Computed properties of IrPtAl2 (Fm-3m)

This crystal was derived from IrRhAl2 (Fm-3m) by replacing Rh by Pt.

Structure relaxed by r2SCAN in our DFT code. Relaxed separately: the hybrid HSE06 (our DFT code).

Computing times, on virtual CPUs of a shared AMD EPYC server
Method | k-points | One run
r2SCAN (our DFT code) | 11×11×11 | 19 s on 1 CPU
r2SCAN+rVV10 (our DFT code) | 11×11×11 | 11 s on 1 CPU
MS1 (VASP) | 11×11×11 | not given
HSE06 (our DFT code) | 9×9×9 | 20 s on 4 CPUs
HISS (our DFT code) | 9×9×9 | 20 s on 4 CPUs
One run is the wall time to compute the 4-atom cell from scratch, at fixed geometry with those k-points, plus any analysis of its bands, orbitals and charges, which differs between methods.

A machine-learned potential finds that this structure, once disturbed, distorts and gains at least 46 meV per atom. The plasma energy is the unscreened one, from the bands' slopes on the Fermi surface, which was sampled on a fine grid of its own, and not on the k-mesh. It is not the plasmon's energy, which is shifted by transitions between bands. Among metals that have been measured, Drude fits to optical data mostly come within 10% of such values for simple and noble metals. They are up to about 40% lower for transition metals and their compounds, and lower still for strongly correlated ones. Spin-orbit coupling can matter with Ir and Pt: in tests on metals with 5d elements, it lowered the plasma energy by 5% typically and 17% at most. The product ρλ of resistivity and mean free path follows from the Fermi surface alone, which was sampled on a fine grid of its own, and not on the k-mesh. It assumes one mean free path λ for all electrons, and gives neither ρ nor λ by itself. The smaller it is, the less resistivity a thin film's or wire's surfaces add. As a guide to real films it is rough: among metals that have been measured, fits to resistivity against thickness match it for some, and are larger for most, at times tenfold. Spin-orbit coupling can matter with Ir and Pt: in tests on W and Pt, it raised ρλ by 10 to 25%. HSE06 tends to make a metal's bands too wide and its moments too large, so a GGA is often nearer to measurement.

data_IrPtAl2
_symmetry_space_group_name_H-M 'Fm-3m'
_symmetry_Int_Tables_number 225
_cell_length_a 6.067
_cell_length_b 6.067
_cell_length_c 6.067
_cell_angle_alpha 90
_cell_angle_beta 90
_cell_angle_gamma 90
loop_
_atom_site_label
_atom_site_fract_x
_atom_site_fract_y
_atom_site_fract_z
Al1 0.25 0.25 0.25
Pt1 0 0 0
Ir1 0 0 0.5

Formation energy (eV/atom): r2SCAN gives −0.936, HSE06 gives −1.026
Volume per atom (Å³): r2SCAN gives 13.96, HSE06 gives 13.89
Drude plasma energy (mean over directions), in eV: r2SCAN gives 6.53
Resistivity times mean free path, ρλ (mean over directions), in 10⁻¹⁶ Ω m²: r2SCAN gives 8.1

It has no band gap in r2SCAN, and the states at the Fermi level are mainly Ir d and Pt d. It has none in HSE06 or HISS either.

At 0 K, PBEsol in our DFT code finds it unstable against strain.